Relaxed structures: Sn3Si

In Sn3Si, every Sn atom was replaced by C or Pb. Each began in the structure of Sn3Si, and the atoms and the lattice relaxed within its symmetry.

Pb3Si (P-4m2), held on the lattice of Sn3Si, relaxed in PBEsol (VASP):
{"group": "P-4m2", "cell": {"a": 4.427, "c": 6.274}, "sites": [["Pb", "1c", 0.5, 0.5, 0.5], ["Pb", "2g", 0, 0.5, 0.2198], ["Si", "1a", 0, 0, 0]]}
